Tetragonal PtCo3CuAl3 from first principles

PtCo3CuAl3 was modelled from PtNi3CuAl3 (P4mm; itself made from PtNi3Al4 by substitution) by replacing Ni by Co.

Method
The geometry is from PBE (VASP, 500 eV cutoff) under symmetry constraints. Single-point runs followed with r2SCAN (VASP). Values from the machine-learned potential PET-OMat-S follow a separate relaxation.

Computing times, on virtual CPUs of a shared server
Method | k-points | One run
PBE (VASP) | 13×13×3 | 4.2 min on 1 CPU
r2SCAN (VASP) | 13×13×3 | 9 min on 2 CPUs
PET-OMat-S | n/a | under 1 s on 1 CPU
One run is the wall time to compute the 8-atom cell from scratch, at fixed geometry with those k-points, plus any analysis of its bands, orbitals and charges, which differs between methods.

The density of states is a broadened average over interpolated bands, and can be 20% or more from the value at the Fermi level itself. The orbitals' densities at the program's own Fermi level add up to more than the PBE density of states. Two such values in three are over 10% too low, and some by half. The properties listed below are for a state with no moment on Co.

Structure
data_PtCo3CuAl3
_symmetry_space_group_name_H-M 'P4mm'
_symmetry_Int_Tables_number 99
_cell_length_a 2.892
_cell_length_b 2.892
_cell_length_c 11.685
_cell_angle_alpha 90
_cell_angle_beta 90
_cell_angle_gamma 90
loop_
_atom_site_label
_atom_site_fract_x
_atom_site_fract_y
_atom_site_fract_z
Al1 0 0 0.1382
Al2 0 0 0.3806
Al3 0 0 0.6241
Co1 0.5 0.5 0.2587
Co2 0.5 0.5 0.4994
Co3 0.5 0.5 0.7373
Cu1 0 0 0.8575
Pt1 0.5 0.5 0.0043

Properties
Method | Formation energy (eV/atom) | Volume per atom (Å³) | Bulk modulus (GPa) | Density of states at E_F (states/eV per atom)
PBE | −0.491 | 12.21 | n/a | 0.52
PET-OMat-S | −0.493 | 12.20 | 175 | n/a
r2SCAN | n/a | n/a | n/a | 0.44

It has no band gap in PBE, and the states at the Fermi level are mainly Co d.

Stability
At 0 K, PET-OMat-S finds no imaginary vibration in a supercell of 32 atoms.